Relaxed structures: CaMg2Bi2

Films of CaMg2Bi2 with (11-20) faces were cut to different thicknesses. Each has the bulk's composition, and bare surfaces. The in-plane lattice was held at the bulk's, and all atoms relaxed.

The (11-20) surface of CaMg2Bi2 (P-3m1), 4.8 Å film, relaxed in PBE (Quantum ESPRESSO):
10
Lattice="7.7213 0 0 0 8.2962 0 0 0 15.3928" pbc="T T F"
Bi 5.799 1.506 6.238
Bi 1.922 6.791 6.238
Mg 2.907 1.219 6.819
Mg 4.815 7.077 6.819
Ca 0 4.148 7.064
Ca 0 0 8.329
Mg 4.815 2.929 8.573
Mg 2.907 5.367 8.573
Bi 1.922 2.643 9.155
Bi 5.799 5.654 9.155

The (11-20) surface of CaMg2Bi2 (P-3m1), 7.2 Å film, relaxed in PBE (Quantum ESPRESSO):
15
Lattice="7.7213 0 0 0 8.2962 0 0 0 17.7856" pbc="T T F"
Bi 5.838 1.462 6.268
Bi 1.883 6.834 6.268
Mg 2.952 1.199 6.691
Mg 4.769 7.097 6.691
Ca 0 4.148 6.786
Ca 0 0 8.893
Mg 5.016 2.565 8.893
Bi 1.921 2.809 8.893
Bi 5.801 5.487 8.893
Mg 2.705 5.731 8.893
Ca 0 4.148 11
Mg 2.952 1.199 11.095
Mg 4.769 7.097 11.095
Bi 5.838 1.462 11.518
Bi 1.883 6.834 11.518

The (11-20) surface of CaMg2Bi2 (P-3m1), 9.6 Å film, relaxed in PBE (Quantum ESPRESSO):
20
Lattice="7.7213 0 0 0 8.2962 0 0 0 20.1784" pbc="T T F"
Bi 5.802 1.49 6.271
Bi 1.919 6.806 6.271
Mg 2.923 1.199 6.753
Mg 4.798 7.098 6.753
Ca 0 4.148 6.853
Ca 0 0 8.662
Mg 4.886 2.738 8.776
Mg 2.835 5.559 8.776
Bi 1.854 2.765 8.959
Bi 5.868 5.531 8.959
Bi 5.868 1.383 11.219
Bi 1.854 6.913 11.219
Mg 2.835 1.411 11.402
Mg 4.886 6.886 11.402
Ca 0 4.148 11.517
Ca 0 0 13.325
Mg 4.798 2.95 13.425
Mg 2.923 5.347 13.425
Bi 1.919 2.658 13.908
Bi 5.802 5.638 13.908
